Crystal record: HfTi3Mn2 (P4/mmm)

The starting structure is a calculated one from the Alexandria database (agm005772153).

How was it computed?
Our DFT code relaxed the cell in r2SCAN, with our DFT code's soft PAW datasets, plane waves to 500 eV, Gaussian smearing of 0.1 eV. That geometry also served for the hybrid HSE06 (our DFT code). A copy was also relaxed with PBEsol (our DFT code) and the machine-learned potential PET-OMat-S.

Computing times, on virtual CPUs of a shared Intel Xeon server
Method | k-points | One run
r2SCAN (our DFT code) | 12×12×4 | 86 s on 1 CPU
r2SCAN (VASP) | 12×12×4 | not given
PBEsol (our DFT code) | 12×12×4 | 60 s on 1 CPU
rMS-RPBEl (VASP) | 12×12×4 | not given
r2SCAN (our DFT code, second run) | 12×12×4 | 1.9 min on 1 CPU
HSE06 (our DFT code) | 11×11×4 | 84 s on 6 CPUs
HISS (our DFT code) | 11×11×4 | 84 s on 6 CPUs
PET-OMat-S | n/a | under 1 s on 1 CPU
One run is the wall time to compute the 6-atom cell from scratch, at fixed geometry with those k-points, plus any analysis of its bands, orbitals and charges, which differs between methods.

The properties listed below are for a state with no moment on Mn. The formation energy's elemental references include antiferromagnetic fcc Mn. HSE06 tends to make a metal's bands too wide and its moments too large, so a GGA is often nearer to measurement. The density of states is a broadened average over interpolated bands, and can be 20% or more from the value at the Fermi level itself.

Where are the atoms?
The crystal is tetragonal (P4/mmm). Its primitive cell in extended XYZ format, in Å:
6
Lattice="3.0161 0 0 0 3.0161 0 0 0 10.0623" pbc="T T T"
Ti 1.508 1.508 5.031
Ti 1.508 1.508 2.188
Ti 1.508 1.508 7.875
Mn 0 0 3.513
Mn 0 0 6.549
Hf 0 0 0

What does the calculation predict?
Formation energy (eV/atom): r2SCAN gives −0.025, PBEsol gives −0.167, PET-OMat-S gives −0.162
Volume per atom (Å³): r2SCAN gives 15.26, PBEsol gives 14.77, PET-OMat-S gives 15.39
Bulk modulus (GPa): PBEsol gives 151, PET-OMat-S gives 124
Density of states at E_F (states/eV per atom): r2SCAN gives 1.04, HSE06 gives 0.65, PBEsol gives 1.19
Shear modulus (GPa): PBEsol gives 40, PET-OMat-S gives 37
Debye temperature from elasticity (K): PBEsol gives 303, PET-OMat-S gives 293
Highest phonon at Γ (cm⁻¹): PBEsol gives 334, PET-OMat-S gives 308

It has no band gap in r2SCAN, and the states at the Fermi level are mainly Mn d and Ti d. It has none in HSE06 or HISS either.

What is known of its stability?
At 0 K, PBEsol finds no imaginary vibration at the zone centre.